Computed properties of LaSi3 (Pm-3m)

LaSi3 was modelled from NpSi3 (Pm-3m) by replacing Np by La.

Method
PBEsol: plane-wave DFT (our DFT code), gave the structure
HSE06: hybrid DFT (our DFT code), relaxed for itself
MACE-MPA-0: machine-learned potential, relaxed for itself
r2SCAN: meta-GGA DFT (our DFT code), relaxed for itself

Computing times, on virtual CPUs of a shared AMD EPYC server
Method | k-points | One run
PBEsol (our DFT code) | 9×9×5 | 24 s on 1 CPU
r2SCAN (our DFT code) | 9×9×5 | 17 s on 1 CPU
HSE06 (our DFT code) | 7×7×4 | 3.4 min on 12 CPUs
MACE-MPA-0 | n/a | under 1 s on 1 CPU
One run is the wall time to compute the 8-atom cell from scratch, at fixed geometry with those k-points, plus any analysis of its bands, orbitals and charges, which differs between methods.

A machine-learned potential finds that this structure, once disturbed, distorts and gains at least 152 meV per atom. HSE06 tends to make a metal's bands too wide and its moments too large, so a GGA is often nearer to measurement. The density of states is a broadened average over interpolated bands, and can be 20% or more from the value at the Fermi level itself.

Structure
The crystal is cubic (Pm-3m). Its 8-atom cell in extended XYZ format, in Å:
8
Lattice="-4.2446 0 0 0 -4.2446 0 0 0 8.4892" pbc="T T T"
Si 0 -2.122 2.122
Si -2.122 0 2.122
Si -2.122 -2.122 0
Si 0 -2.122 6.367
Si -2.122 0 6.367
Si -2.122 -2.122 4.245
La 0 0 0
La 0 0 4.245

Properties
Property | PBEsol | HSE06 | MACE-MPA-0 | r2SCAN
Formation energy (eV/atom) | −0.256 | −0.113 | −0.162 | −0.070
Volume per atom (Å³) | 19.12 | 19.67 | 20.05 | 20.07
Bulk modulus (GPa) | 85 | n/a | 83 | 75
Density of states within 0.4 eV of E_F (states/eV per atom) | 0.52 | 0.42 | n/a | 0.50
Shear modulus (GPa) | 56 | n/a | 39 | 49
Debye temperature from elasticity (K) | 420 | n/a | 357 | 397

It has no band gap in PBEsol. It has none in HSE06 either. GAM in the program VASP disagrees on the volume per atom, giving 16.30 Å³.

Stability
At 0 K, PBEsol finds it unstable, with imaginary vibration at the zone centre (down to 144i cm⁻¹).